Relaxed structures: In3P2As

Films of In3P2As with (11-20) faces were cut to different thicknesses. Each has the bulk's composition, and bare surfaces. Indices refer to the conventional cell of the ordered crystal (P3m1). On the cubic axes of the simpler crystal in which P and As aren't told apart, (11-20) is of the type {110}. The in-plane lattice was held at the bulk's, and all atoms relaxed.

The (11-20) surface of In3P2As (P3m1), 4.2 Å film, relaxed in PBEsol (VASP):
12
Lattice="10.3051 0 0 0 7.2845 0 0 0 15.103" pbc="T T F"
As 5.889 6.25 6.135
P 9.326 1.415 6.298
P 2.434 3.804 6.305
In 7.019 1.05 7.245
In 3.54 5.873 7.226
In 0.13 3.461 7.259
In 0.13 7.103 7.844
In 3.54 2.23 7.876
In 7.019 4.692 7.858
P 2.434 0.162 8.798
P 9.326 5.058 8.805
As 5.889 2.608 8.968

The (11-20) surface of In3P2As (P3m1), 6.3 Å film, relaxed in PBEsol (VASP):
18
Lattice="10.3051 0 0 0 7.2845 0 0 0 17.2059" pbc="T T F"
As 6.033 6.016 6.173
P 9.497 1.207 6.308
P 2.547 3.637 6.307
In 7.044 1.04 6.835
In 0.11 3.474 6.893
In 3.52 5.89 6.877
P 2.452 0.163 8.603
In 10.179 0.198 8.603
In 3.223 2.631 8.603
As 5.882 2.607 8.603
P 9.332 5.04 8.603
In 6.753 5.111 8.603
In 0.11 3.474 10.313
In 3.52 5.89 10.329
In 7.044 1.04 10.371
P 9.497 1.207 10.898
P 2.547 3.637 10.899
As 6.033 6.016 11.033

The (11-20) surface of In3P2As (P3m1), 8.4 Å film, relaxed in PBEsol (VASP):
24
Lattice="10.3051 0 0 0 7.2845 0 0 0 19.3089" pbc="T T F"
As 6.01 6.035 6.112
P 9.49 1.217 6.299
P 2.557 3.64 6.307
In 7.068 0.983 6.949
In 0.161 3.421 7.033
In 3.557 5.846 7.016
In 6.836 4.995 8.404
In 10.222 0.115 8.481
In 3.3 2.534 8.482
P 2.472 0.113 8.68
As 5.932 2.542 8.685
P 9.38 4.983 8.678
P 9.38 1.341 10.631
P 2.472 3.755 10.629
As 5.932 6.184 10.624
In 10.222 3.757 10.828
In 3.3 6.176 10.827
In 6.836 1.352 10.905
In 3.557 2.204 12.293
In 0.161 7.063 12.276
In 7.068 4.625 12.36
P 9.49 4.859 13.01
P 2.557 7.282 13.002
As 6.01 2.393 13.197
